Relaxed structures: Mg3Y2Cu

In Mg3Y2Cu, one Y atom in 8 was replaced by Ca, Sc or Lu. All runs used one cell of 24 atoms, in which the atoms and the lattice relaxed.

Mg3Y2Cu (R-3m), relaxed in SG4 (VASP):
{"group": "R-3m", "cell": {"a": 5.819, "c": 13.966}, "sites": [["Cu", "3a", 0, 0, 0], ["Mg", "9d", 0, 0.5, 0.5], ["Y", "6c", 0, 0, 0.3731]]}

Mg3Y2Cu (R-3m), relaxed in r2SCAN+SOC (our DFT code):
{"group": "R-3m", "cell": {"a": 5.851, "c": 14.118}, "sites": [["Cu", "3a", 0, 0, 0], ["Mg", "9d", 0, 0.5, 0.5], ["Y", "6c", 0, 0, 0.3732]]}

Mg3Y2Cu (R-3m), relaxed in HSE06 (our DFT code):
{"group": "R-3m", "cell": {"a": 5.889, "c": 14.187}, "sites": [["Cu", "3a", 0, 0, 0], ["Mg", "9d", 0, 0.5, 0.5], ["Y", "6c", 0, 0, 0.3736]]}

Mg3Y2Cu (R-3m), relaxed in HISS (our DFT code):
{"group": "R-3m", "cell": {"a": 5.9, "c": 14.24}, "sites": [["Cu", "3a", 0, 0, 0], ["Mg", "9d", 0, 0.5, 0.5], ["Y", "6c", 0, 0, 0.3737]]}

Ca substituting for Y in Mg3Y2Cu (R-3m), 1 in 8, relaxed in r2SCAN (our DFT code):
{"group": "R3m", "cell": {"a": 11.752, "c": 14.141}, "sites": [["Ca", "3a", 0, 0, 0.6269], ["Cu", "3a", 0, 0, 0.0003], ["Cu", "9b", 0.0161, 0.508, 0.0004], ["Mg", "9b", 0.083, 0.1661, 0.1657], ["Mg", "9b", 0.1674, 0.0837, 0.8339], ["Mg", "18c", 0.0821, 0.4151, 0.1668], ["Y", "3a", 0, 0, 0.3714], ["Y", "9b", 0.1677, 0.3355, 0.9596], ["Y", "9b", 0.1698, 0.3396, 0.7072]]}

Ca substituting for Y in Mg3Y2Cu (R-3m), 1 in 8, relaxed in PBEsol (our DFT code):
{"group": "R3m", "cell": {"a": 11.669, "c": 13.936}, "sites": [["Ca", "3a", 0, 0, 0.6268], ["Cu", "3a", 0, 0, 0.0001], ["Cu", "9b", 0.0185, 0.5092, 0.0005], ["Mg", "9b", 0.083, 0.166, 0.1653], ["Mg", "9b", 0.1675, 0.0838, 0.8334], ["Mg", "18c", 0.0821, 0.415, 0.1673], ["Y", "3a", 0, 0, 0.3709], ["Y", "9b", 0.1682, 0.3365, 0.9597], ["Y", "9b", 0.1707, 0.3415, 0.7073]]}

Ca substituting for Y in Mg3Y2Cu (R-3m), 1 in 8, relaxed in SG4 (VASP):
{"group": "R3m", "cell": {"a": 11.693, "c": 13.992}, "sites": [["Ca", "3a", 0, 0, 0.6269], ["Cu", "3a", 0, 0, 0.0002], ["Cu", "9b", 0.0172, 0.5086, 0.0005], ["Mg", "9b", 0.083, 0.166, 0.1653], ["Mg", "9b", 0.1675, 0.0838, 0.8337], ["Mg", "18c", 0.0821, 0.415, 0.1671], ["Y", "3a", 0, 0, 0.3709], ["Y", "9b", 0.1681, 0.3363, 0.9596], ["Y", "9b", 0.1705, 0.341, 0.7073]]}

Ca substituting for Y in Mg3Y2Cu (R-3m), 1 in 8, relaxed in r2SCAN+SOC (our DFT code):
{"group": "R3m", "cell": {"a": 11.751, "c": 14.143}, "sites": [["Ca", "3a", 0, 0, 0.6269], ["Cu", "3a", 0, 0, 0.0003], ["Cu", "9b", 0.0162, 0.5081, 0.0004], ["Mg", "9b", 0.083, 0.1661, 0.1657], ["Mg", "9b", 0.1674, 0.0837, 0.8339], ["Mg", "18c", 0.0821, 0.4151, 0.1668], ["Y", "3a", 0, 0, 0.3714], ["Y", "9b", 0.1678, 0.3355, 0.9596], ["Y", "9b", 0.1698, 0.3397, 0.7072]]}

Ca substituting for Y in Mg3Y2Cu (R-3m), 1 in 8, relaxed in HSE06 (our DFT code):
{"group": "R3m", "cell": {"a": 11.832, "c": 14.216}, "sites": [["Ca", "3a", 0, 0, 0.6269], ["Cu", "3a", 0, 0, 0.0004], ["Cu", "9b", 0.016, 0.508, 0.0004], ["Mg", "9b", 0.083, 0.166, 0.1657], ["Mg", "9b", 0.1674, 0.0837, 0.8343], ["Mg", "18c", 0.0819, 0.415, 0.1666], ["Y", "3a", 0, 0, 0.3714], ["Y", "9b", 0.1676, 0.3352, 0.9592], ["Y", "9b", 0.1702, 0.3404, 0.7077]]}

Ca substituting for Y in Mg3Y2Cu (R-3m), 1 in 8, relaxed in HISS (our DFT code):
{"group": "R3m", "cell": {"a": 11.858, "c": 14.263}, "sites": [["Ca", "3a", 0, 0, 0.6269], ["Cu", "3a", 0, 0, 0.0005], ["Cu", "9b", 0.0152, 0.5076, 0.0004], ["Mg", "9b", 0.083, 0.166, 0.1658], ["Mg", "9b", 0.1674, 0.0837, 0.8345], ["Mg", "18c", 0.0819, 0.4149, 0.1664], ["Y", "3a", 0, 0, 0.3716], ["Y", "9b", 0.1674, 0.3348, 0.9591], ["Y", "9b", 0.1699, 0.3399, 0.7078]]}

Sc substituting for Y in Mg3Y2Cu (R-3m), 1 in 8, relaxed in r2SCAN (our DFT code):
{"group": "R3m", "cell": {"a": 11.657, "c": 14.03}, "sites": [["Cu", "3a", 0, 0, 0.9992], ["Cu", "9b", 0.0011, 0.5005, 0.0004], ["Mg", "9b", 0.0833, 0.1667, 0.1667], ["Mg", "9b", 0.1666, 0.0833, 0.8303], ["Mg", "18c", 0.0852, 0.4182, 0.1682], ["Sc", "3a", 0, 0, 0.6258], ["Y", "3a", 0, 0, 0.3753], ["Y", "9b", 0.0011, 0.5005, 0.6268], ["Y", "9b", 0.0037, 0.5019, 0.3725]]}

Sc substituting for Y in Mg3Y2Cu (R-3m), 1 in 8, relaxed in PBEsol (our DFT code):
{"group": "R3m", "cell": {"a": 11.575, "c": 13.827}, "sites": [["Cu", "3a", 0, 0, 0.9991], ["Cu", "9b", 0.0013, 0.5007, 0.0005], ["Mg", "9b", 0.0833, 0.1666, 0.1668], ["Mg", "9b", 0.1665, 0.0833, 0.8304], ["Mg", "18c", 0.0851, 0.4181, 0.1681], ["Sc", "3a", 0, 0, 0.6261], ["Y", "3a", 0, 0, 0.3757], ["Y", "9b", 0.0014, 0.5007, 0.6268], ["Y", "9b", 0.0039, 0.502, 0.3724]]}

Sc substituting for Y in Mg3Y2Cu (R-3m), 1 in 8, relaxed in SG4 (VASP):
{"group": "R3m", "cell": {"a": 11.601, "c": 13.878}, "sites": [["Cu", "3a", 0, 0, 0.9992], ["Cu", "9b", 0.0012, 0.5006, 0.0004], ["Mg", "9b", 0.0833, 0.1666, 0.1667], ["Mg", "9b", 0.1665, 0.0833, 0.8305], ["Mg", "18c", 0.0851, 0.4181, 0.1681], ["Sc", "3a", 0, 0, 0.6261], ["Y", "3a", 0, 0, 0.3756], ["Y", "9b", 0.0013, 0.5006, 0.6268], ["Y", "9b", 0.0038, 0.5019, 0.3724]]}

Sc substituting for Y in Mg3Y2Cu (R-3m), 1 in 8, relaxed in r2SCAN+SOC (our DFT code):
{"group": "R3m", "cell": {"a": 11.657, "c": 14.031}, "sites": [["Cu", "3a", 0, 0, 0.9992], ["Cu", "9b", 0.001, 0.5005, 0.0004], ["Mg", "9b", 0.0833, 0.1667, 0.1668], ["Mg", "9b", 0.1665, 0.0833, 0.8304], ["Mg", "18c", 0.0852, 0.4182, 0.1682], ["Sc", "3a", 0, 0, 0.6258], ["Y", "3a", 0, 0, 0.3753], ["Y", "9b", 0.0012, 0.5006, 0.6268], ["Y", "9b", 0.0038, 0.5019, 0.3725]]}

Sc substituting for Y in Mg3Y2Cu (R-3m), 1 in 8, relaxed in HSE06 (our DFT code):
{"group": "R3m", "cell": {"a": 11.729, "c": 14.098}, "sites": [["Cu", "3a", 0, 0, 0.9993], ["Cu", "9b", 0.0005, 0.5002, 0.0004], ["Mg", "9b", 0.0833, 0.1666, 0.1668], ["Mg", "9b", 0.1665, 0.0833, 0.8305], ["Mg", "18c", 0.0851, 0.4182, 0.1681], ["Sc", "3a", 0, 0, 0.6254], ["Y", "3a", 0, 0, 0.376], ["Y", "9b", 0.001, 0.5005, 0.6265], ["Y", "9b", 0.0044, 0.5022, 0.3728]]}

Sc substituting for Y in Mg3Y2Cu (R-3m), 1 in 8, relaxed in HISS (our DFT code):
{"group": "R3m", "cell": {"a": 11.749, "c": 14.142}, "sites": [["Cu", "3a", 0, 0, 0.9994], ["Cu", "9b", 0, 0.5, 0.0004], ["Mg", "9b", 0.0833, 0.1666, 0.1669], ["Mg", "9b", 0.1665, 0.0833, 0.8305], ["Mg", "18c", 0.0851, 0.4183, 0.168], ["Sc", "3a", 0, 0, 0.6252], ["Y", "3a", 0, 0, 0.376], ["Y", "9b", 0.0011, 0.5005, 0.6264], ["Y", "9b", 0.0043, 0.5022, 0.3729]]}

Lu substituting for Y in Mg3Y2Cu (R-3m), 1 in 8, relaxed in r2SCAN (our DFT code):
{"group": "R3m", "cell": {"a": 11.679, "c": 14.084}, "sites": [["Cu", "3a", 0, 0, 0.9997], ["Cu", "9b", 0.1683, 0.3365, 0.3335], ["Lu", "3a", 0, 0, 0.6263], ["Mg", "9b", 0.0833, 0.1667, 0.167], ["Mg", "9b", 0.1666, 0.0833, 0.8325], ["Mg", "18c", 0, 0.2493, 0.5003], ["Y", "3a", 0, 0, 0.3742], ["Y", "9b", 0.0011, 0.5005, 0.6268], ["Y", "9b", 0.0023, 0.5011, 0.3729]]}

Lu substituting for Y in Mg3Y2Cu (R-3m), 1 in 8, relaxed in PBEsol (our DFT code):
{"group": "R3m", "cell": {"a": 11.592, "c": 13.888}, "sites": [["Cu", "3a", 0, 0, 0.9998], ["Cu", "9b", 0.1687, 0.3374, 0.3335], ["Lu", "3a", 0, 0, 0.6265], ["Mg", "9b", 0.0833, 0.1667, 0.167], ["Mg", "9b", 0.1666, 0.0833, 0.8329], ["Mg", "18c", 0, 0.2495, 0.5], ["Y", "3a", 0, 0, 0.3743], ["Y", "9b", 0.0014, 0.5007, 0.6269], ["Y", "9b", 0.0029, 0.5015, 0.3727]]}

Lu substituting for Y in Mg3Y2Cu (R-3m), 1 in 8, relaxed in SG4 (VASP):
{"group": "R3m", "cell": {"a": 11.619, "c": 13.937}, "sites": [["Cu", "3a", 0, 0, 0.9998], ["Cu", "9b", 0.1683, 0.3365, 0.3335], ["Lu", "3a", 0, 0, 0.6266], ["Mg", "9b", 0.0833, 0.1667, 0.167], ["Mg", "9b", 0.1666, 0.0833, 0.8328], ["Mg", "18c", 0, 0.2495, 0.5001], ["Y", "3a", 0, 0, 0.3742], ["Y", "9b", 0.0011, 0.5006, 0.6268], ["Y", "9b", 0.0024, 0.5012, 0.3728]]}

Lu substituting for Y in Mg3Y2Cu (R-3m), 1 in 8, relaxed in r2SCAN+SOC (our DFT code):
{"group": "R3m", "cell": {"a": 11.677, "c": 14.082}, "sites": [["Cu", "3a", 0, 0, 0.9996], ["Cu", "9b", 0.1681, 0.3363, 0.3335], ["Lu", "3a", 0, 0, 0.6263], ["Mg", "9b", 0.0834, 0.1667, 0.1669], ["Mg", "9b", 0.1666, 0.0833, 0.8323], ["Mg", "18c", 0, 0.2493, 0.5004], ["Y", "3a", 0, 0, 0.3742], ["Y", "9b", 0.0009, 0.5005, 0.6268], ["Y", "9b", 0.0022, 0.5011, 0.3729]]}

Lu substituting for Y in Mg3Y2Cu (R-3m), 1 in 8, relaxed in HSE06 (our DFT code):
{"group": "R3m", "cell": {"a": 11.758, "c": 14.165}, "sites": [["Cu", "3a", 0, 0, 0.9998], ["Cu", "9b", 0.1671, 0.3342, 0.3336], ["Lu", "3a", 0, 0, 0.6261], ["Mg", "9b", 0.0833, 0.1666, 0.1667], ["Mg", "9b", 0.1667, 0.0834, 0.8328], ["Mg", "18c", 0.0837, 0.417, 0.1669], ["Y", "3a", 0, 0, 0.3743], ["Y", "9b", 0.0005, 0.5002, 0.6264], ["Y", "9b", 0.0015, 0.5007, 0.3734]]}

Lu substituting for Y in Mg3Y2Cu (R-3m), 1 in 8, relaxed in HISS (our DFT code):
{"group": "R3m", "cell": {"a": 11.78, "c": 14.214}, "sites": [["Cu", "3a", 0, 0, 0.9998], ["Cu", "9b", 0.1671, 0.3342, 0.3336], ["Lu", "3a", 0, 0, 0.626], ["Mg", "9b", 0.0833, 0.1666, 0.1668], ["Mg", "9b", 0.1667, 0.0833, 0.8327], ["Mg", "18c", 0.0837, 0.417, 0.1669], ["Y", "3a", 0, 0, 0.3744], ["Y", "9b", 0.0006, 0.5003, 0.6264], ["Y", "9b", 0.0016, 0.5008, 0.3734]]}
